Relaxed structures: GaIn5N6

A uniaxial stress strained GaIn5N6 along [0001]. Positive strain is tensile. The atoms and the rest of the lattice relaxed, so that the only stress is the imposed one.

GaIn5N6 (P3m1), -2.4% uniaxial strain along [0001], relaxed in PBEsol (VASP):
{"group": "P3m1", "cell": {"a": 3.504, "c": 16.554}, "sites": [["Ga", "1a", 0, 0, 0.8349], ["In", "1a", 0, 0, 0.1618], ["In", "1a", 0, 0, 0.5032], ["In", "1c", "2/3", "1/3", 0.3325], ["In", "1c", "2/3", "1/3", 0.6741], ["In", "1c", "2/3", "1/3", 0.9909], ["N", "1a", 0, 0, 0.2913], ["N", "1a", 0, 0, 0.6328], ["N", "1a", 0, 0, 0.9508], ["N", "1c", "2/3", "1/3", 0.1206], ["N", "1c", "2/3", "1/3", 0.4621], ["N", "1c", "2/3", "1/3", 0.8049]]}

GaIn5N6 (P3m1), -1.2% uniaxial strain along [0001], relaxed in PBEsol (VASP):
{"group": "P3m1", "cell": {"a": 3.491, "c": 16.757}, "sites": [["Ga", "1a", 0, 0, 0.8354], ["In", "1a", 0, 0, 0.1624], ["In", "1a", 0, 0, 0.5039], ["In", "1c", "2/3", "1/3", 0.3332], ["In", "1c", "2/3", "1/3", 0.6748], ["In", "1c", "2/3", "1/3", 0.9916], ["N", "1a", 0, 0, 0.2907], ["N", "1a", 0, 0, 0.6322], ["N", "1a", 0, 0, 0.9502], ["N", "1c", "2/3", "1/3", 0.12], ["N", "1c", "2/3", "1/3", 0.4614], ["N", "1c", "2/3", "1/3", 0.8043]]}

GaIn5N6 (P3m1), +1.2% uniaxial strain along [0001], relaxed in PBEsol (VASP):
{"group": "P3m1", "cell": {"a": 3.468, "c": 17.164}, "sites": [["Ga", "1a", 0, 0, 0.8362], ["In", "1a", 0, 0, 0.1635], ["In", "1a", 0, 0, 0.505], ["In", "1c", "2/3", "1/3", 0.3342], ["In", "1c", "2/3", "1/3", 0.6758], ["In", "1c", "2/3", "1/3", 0.9927], ["N", "1a", 0, 0, 0.2897], ["N", "1a", 0, 0, 0.6311], ["N", "1a", 0, 0, 0.9491], ["N", "1c", "2/3", "1/3", 0.1189], ["N", "1c", "2/3", "1/3", 0.4604], ["N", "1c", "2/3", "1/3", 0.8034]]}

GaIn5N6 (P3m1), +2.4% uniaxial strain along [0001], relaxed in PBEsol (VASP):
{"group": "P3m1", "cell": {"a": 3.457, "c": 17.368}, "sites": [["Ga", "1a", 0, 0, 0.8365], ["In", "1a", 0, 0, 0.164], ["In", "1a", 0, 0, 0.5054], ["In", "1c", "2/3", "1/3", 0.3347], ["In", "1c", "2/3", "1/3", 0.6763], ["In", "1c", "2/3", "1/3", 0.9932], ["N", "1a", 0, 0, 0.2892], ["N", "1a", 0, 0, 0.6307], ["N", "1a", 0, 0, 0.9485], ["N", "1c", "2/3", "1/3", 0.1185], ["N", "1c", "2/3", "1/3", 0.46], ["N", "1c", "2/3", "1/3", 0.803]]}

GaIn5N6 (P3m1), +2.4% uniaxial strain along [0001], other dimensions held, relaxed in PBEsol (VASP):
{"group": "P3m1", "cell": {"a": 3.479, "c": 17.368}, "sites": [["Ga", "1a", 0, 0, 0.8365], ["In", "1a", 0, 0, 0.1637], ["In", "1a", 0, 0, 0.5052], ["In", "1c", "2/3", "1/3", 0.3345], ["In", "1c", "2/3", "1/3", 0.676], ["In", "1c", "2/3", "1/3", 0.993], ["N", "1a", 0, 0, 0.2895], ["N", "1a", 0, 0, 0.6308], ["N", "1a", 0, 0, 0.9489], ["N", "1c", "2/3", "1/3", 0.1188], ["N", "1c", "2/3", "1/3", 0.4602], ["N", "1c", "2/3", "1/3", 0.8031]]}
